Relaxed structures: WMoN2

Biaxial strain was applied to WMoN2 in the (10-10) plane. Positive strain is tensile. The atoms and the rest of the lattice relaxed, so that the only stress is the imposed one.

WMoN2 (P3m1), -3% biaxial strain in the (10-10) plane, relaxed in PBE (Quantum ESPRESSO):
{"group": "Cm", "cell": {"a": 5.364, "b": 2.847, "c": 6.161, "beta": 90.34}, "sites": [["Mo", "2a", 0.1739, 0.5, 0.5251], ["N", "2a", 0.1802, 0.5, 0.8452], ["N", "2a", 0.485, 0.5, 0.3489], ["W", "2a", 0.4943, 0.5, 0.0304]]}

WMoN2 (P3m1), -1.5% biaxial strain in the (10-10) plane, relaxed in PBE (Quantum ESPRESSO):
{"group": "Cm", "cell": {"a": 5.196, "b": 2.891, "c": 6.257, "beta": 90.01}, "sites": [["Mo", "2a", 0.1699, 0.5, 0.5274], ["N", "2a", 0.1721, 0.5, 0.8436], ["N", "2a", 0.4946, 0.5, 0.3466], ["W", "2a", 0.4968, 0.5, 0.0319]]}

WMoN2 (P3m1), +1.5% biaxial strain in the (10-10) plane, relaxed in PBE (Quantum ESPRESSO):
{"group": "Cm", "cell": {"a": 4.997, "b": 2.979, "c": 6.447, "beta": 90.16}, "sites": [["Mo", "2a", 0.3362, 0, 0.4712], ["N", "2a", 0.3372, 0, 0.1564], ["N", "2a", 0.496, 0.5, 0.6556], ["W", "2a", 0.4972, 0.5, 0.9672]]}

WMoN2 (P3m1), +3% biaxial strain in the (10-10) plane, relaxed in PBE (Quantum ESPRESSO):
{"group": "Cm", "cell": {"a": 4.918, "b": 3.023, "c": 6.542, "beta": 90.31}, "sites": [["Mo", "2a", 0.3393, 0, 0.4714], ["N", "2a", 0.3404, 0, 0.1558], ["N", "2a", 0.4928, 0.5, 0.656], ["W", "2a", 0.4942, 0.5, 0.9672]]}

WMoN2 (P3m1), +3% biaxial strain in the (10-10) plane, other dimensions held, relaxed in PBE (Quantum ESPRESSO):
{"group": "Cm", "cell": {"a": 5.084, "b": 3.023, "c": 6.542, "beta": 90.0}, "sites": [["Mo", "2a", 0.3367, 0, 0.4726], ["N", "2a", 0.3362, 0, 0.1545], ["N", "2a", 0.4965, 0.5, 0.6557], ["W", "2a", 0.4973, 0.5, 0.9676]]}
